Relaxed structures: GaInAsSb

One point defect at a time was put into GaInAsSb: Ga vacancy; As-on-Sb antisite. The perfect cell has 32 atoms. Its lattice was held, and the atoms relaxed.

A neutral Ga vacancy in GaInAsSb (Pmm2), 32-atom cell, relaxed in PBEsol (VASP):
{"group": "Fmm2", "cell": {"a": 17.146, "b": 17.306, "c": 12.248}, "sites": [["As", "8d", 0.121, 0, 0.9012], ["As", "8d", 0.1221, 0, 0.3809], ["As", "16e", 0.1236, 0.2499, 0.3827], ["Ga", "4a", 0, 0, 0.4946], ["Ga", "8b", 0.25, 0.25, 0.4915], ["Ga", "8c", 0, 0.2426, 0.9976], ["Ga", "8d", 0.2483, 0, 0.4865], ["In", "16e", 0.1158, 0.1252, 0.2542], ["In", "16e", 0.1269, 0.1198, 0.7673], ["Sb", "8c", 0, 0.1004, 0.0906], ["Sb", "8c", 0, 0.1274, 0.6191], ["Sb", "16e", 0.2489, 0.124, 0.1154]]}

A neutral As-on-Sb antisite in GaInAsSb (Pmm2), 32-atom cell, relaxed in PBEsol (VASP):
{"group": "Fmm2", "cell": {"a": 17.146, "b": 17.306, "c": 12.248}, "sites": [["As", "4a", 0, 0, 0.2398], ["As", "16e", 0.124, 0.1241, 0.5061], ["As", "16e", 0.1242, 0.1238, 0.0109], ["Ga", "8c", 0, 0.1188, 0.124], ["Ga", "8c", 0, 0.1257, 0.6165], ["Ga", "16e", 0.2493, 0.1246, 0.6163], ["In", "8d", 0.1194, 0, 0.3769], ["In", "8d", 0.1258, 0, 0.8844], ["In", "16e", 0.1243, 0.249, 0.8854], ["Sb", "4a", 0, 0, 0.7403], ["Sb", "8b", 0.25, 0.25, 0.2405], ["Sb", "8c", 0, 0.2484, 0.24], ["Sb", "8d", 0.2489, 0, 0.2401]]}
